Relaxed structures: CdBe4S3Te2

Shear strain was applied to CdBe4S3Te2 between [001] and [100]. The strain is the decrease of the right angle between them, in hundredths of a radian. Indices refer to the conventional cell of the ordered crystal (Imm2). Only the atoms relaxed in the strained cells.

CdBe4S3Te2 (Imm2), relaxed in HSE06 (VASP):
{"group": "Imm2", "cell": {"a": 3.732, "b": 3.788, "c": 27.316}, "sites": [["Be", "2b", 0, 0.5, 0.222], ["Be", "2b", 0, 0.5, 0.3853], ["Be", "2b", 0, 0.5, 0.8039], ["Be", "2b", 0, 0.5, 0.9936], ["Cd", "2b", 0, 0.5, 0.5947], ["S", "2a", 0, 0, 0.3449], ["S", "2a", 0, 0, 0.5335], ["S", "2a", 0, 0, 0.7633], ["Te", "2a", 0, 0, 0.1691], ["Te", "2a", 0, 0, 0.9397]]}

CdBe4S3Te2 (Imm2), +1.12% shear strain between [001] and [100], relaxed in HSE06 (VASP):
{"group": "Cm", "cell": {"a": 27.523, "b": 3.787, "c": 3.733, "beta": 97.15}, "sites": [["Be", "2a", 0.0064, 0, 0.0095], ["Be", "2a", 0.1147, 0.5, 0.6146], ["Be", "2a", 0.1961, 0, 0.1951], ["Be", "2a", 0.278, 0.5, 0.7747], ["Cd", "2a", 0.4053, 0, 0.4016], ["S", "2a", 0.1551, 0, 0.6555], ["S", "2a", 0.2367, 0.5, 0.2349], ["S", "2a", 0.4664, 0.5, 0.4705], ["Te", "2a", 0.0603, 0.5, 0.0629], ["Te", "2a", 0.3309, 0, 0.8308]]}

CdBe4S3Te2 (Imm2), +1.12% shear strain between [001] and [100], relaxed in PBEsol (VASP):
{"group": "Cm", "cell": {"a": 27.355, "b": 3.774, "c": 3.721, "beta": 97.18}, "sites": [["Be", "2a", 0.0059, 0, 0.0086], ["Be", "2a", 0.115, 0.5, 0.6147], ["Be", "2a", 0.1962, 0, 0.195], ["Be", "2a", 0.278, 0.5, 0.7743], ["Cd", "2a", 0.4054, 0, 0.4021], ["S", "2a", 0.1552, 0, 0.6557], ["S", "2a", 0.2367, 0.5, 0.2348], ["S", "2a", 0.4662, 0.5, 0.4702], ["Te", "2a", 0.0601, 0.5, 0.0628], ["Te", "2a", 0.3312, 0, 0.8317]]}

CdBe4S3Te2 (Imm2), +1.12% shear strain between [001] and [100], relaxed in r2SCAN (VASP):
{"group": "Cm", "cell": {"a": 27.594, "b": 3.804, "c": 3.752, "beta": 97.17}, "sites": [["Be", "2a", 0.0061, 0, 0.0095], ["Be", "2a", 0.1147, 0.5, 0.6147], ["Be", "2a", 0.1961, 0, 0.1953], ["Be", "2a", 0.2782, 0.5, 0.7751], ["Cd", "2a", 0.4053, 0, 0.4007], ["S", "2a", 0.1553, 0, 0.6557], ["S", "2a", 0.2368, 0.5, 0.2351], ["S", "2a", 0.4661, 0.5, 0.4704], ["Te", "2a", 0.0601, 0.5, 0.0629], ["Te", "2a", 0.3313, 0, 0.8306]]}

CdBe4S3Te2 (Imm2), +2.25% shear strain between [001] and [100], relaxed in HSE06 (VASP):
{"group": "Cm", "cell": {"a": 27.483, "b": 3.787, "c": 3.733, "beta": 96.52}, "sites": [["Be", "2a", 0.0064, 0, 0.0126], ["Be", "2a", 0.1147, 0.5, 0.6144], ["Be", "2a", 0.1961, 0, 0.1941], ["Be", "2a", 0.278, 0.5, 0.7714], ["Cd", "2a", 0.4053, 0, 0.3979], ["S", "2a", 0.1551, 0, 0.6558], ["S", "2a", 0.2367, 0.5, 0.2331], ["S", "2a", 0.4664, 0.5, 0.4746], ["Te", "2a", 0.0603, 0.5, 0.0655], ["Te", "2a", 0.3309, 0, 0.8306]]}

CdBe4S3Te2 (Imm2), +2.25% shear strain between [001] and [100], relaxed in PBEsol (VASP):
{"group": "Cm", "cell": {"a": 27.315, "b": 3.774, "c": 3.722, "beta": 96.54}, "sites": [["Be", "2a", 0.0059, 0, 0.0112], ["Be", "2a", 0.115, 0.5, 0.6144], ["Be", "2a", 0.1962, 0, 0.1937], ["Be", "2a", 0.278, 0.5, 0.7706], ["Cd", "2a", 0.4054, 0, 0.3992], ["S", "2a", 0.1552, 0, 0.6561], ["S", "2a", 0.2367, 0.5, 0.2328], ["S", "2a", 0.4662, 0.5, 0.4743], ["Te", "2a", 0.0601, 0.5, 0.0653], ["Te", "2a", 0.3312, 0, 0.8323]]}

CdBe4S3Te2 (Imm2), +2.25% shear strain between [001] and [100], relaxed in r2SCAN (VASP):
{"group": "Cm", "cell": {"a": 27.553, "b": 3.804, "c": 3.752, "beta": 96.54}, "sites": [["Be", "2a", 0.0061, 0, 0.013], ["Be", "2a", 0.1147, 0.5, 0.6148], ["Be", "2a", 0.1961, 0, 0.1944], ["Be", "2a", 0.2782, 0.5, 0.7719], ["Cd", "2a", 0.4053, 0, 0.3962], ["S", "2a", 0.1552, 0, 0.6561], ["S", "2a", 0.2368, 0.5, 0.2333], ["S", "2a", 0.4661, 0.5, 0.4748], ["Te", "2a", 0.0601, 0.5, 0.0657], ["Te", "2a", 0.3313, 0, 0.8299]]}

CdBe4S3Te2 (Imm2), +3.38% shear strain between [001] and [100], relaxed in HSE06 (VASP):
{"group": "Cm", "cell": {"a": 27.443, "b": 3.787, "c": 3.734, "beta": 95.88}, "sites": [["Be", "2a", 0.0064, 0, 0.0158], ["Be", "2a", 0.1147, 0.5, 0.6143], ["Be", "2a", 0.1961, 0, 0.1931], ["Be", "2a", 0.278, 0.5, 0.768], ["Cd", "2a", 0.4054, 0, 0.3941], ["S", "2a", 0.1551, 0, 0.6561], ["S", "2a", 0.2367, 0.5, 0.2313], ["S", "2a", 0.4664, 0.5, 0.4787], ["Te", "2a", 0.0603, 0.5, 0.0682], ["Te", "2a", 0.3309, 0, 0.8304]]}

CdBe4S3Te2 (Imm2), +3.38% shear strain between [001] and [100], relaxed in PBEsol (VASP):
{"group": "Cm", "cell": {"a": 27.275, "b": 3.774, "c": 3.722, "beta": 95.9}, "sites": [["Be", "2a", 0.0059, 0, 0.0141], ["Be", "2a", 0.115, 0.5, 0.6142], ["Be", "2a", 0.1962, 0, 0.1925], ["Be", "2a", 0.278, 0.5, 0.7668], ["Cd", "2a", 0.4055, 0, 0.396], ["S", "2a", 0.1552, 0, 0.6564], ["S", "2a", 0.2367, 0.5, 0.2308], ["S", "2a", 0.4662, 0.5, 0.4785], ["Te", "2a", 0.0601, 0.5, 0.068], ["Te", "2a", 0.3312, 0, 0.8327]]}

CdBe4S3Te2 (Imm2), +3.38% shear strain between [001] and [100], relaxed in r2SCAN (VASP):
{"group": "Cm", "cell": {"a": 27.513, "b": 3.804, "c": 3.752, "beta": 95.9}, "sites": [["Be", "2a", 0.0061, 0, 0.0165], ["Be", "2a", 0.1147, 0.5, 0.6148], ["Be", "2a", 0.1961, 0, 0.1934], ["Be", "2a", 0.2782, 0.5, 0.7684], ["Cd", "2a", 0.4053, 0, 0.3922], ["S", "2a", 0.1552, 0, 0.6564], ["S", "2a", 0.2368, 0.5, 0.2312], ["S", "2a", 0.4661, 0.5, 0.4791], ["Te", "2a", 0.0601, 0.5, 0.0685], ["Te", "2a", 0.3313, 0, 0.8295]]}
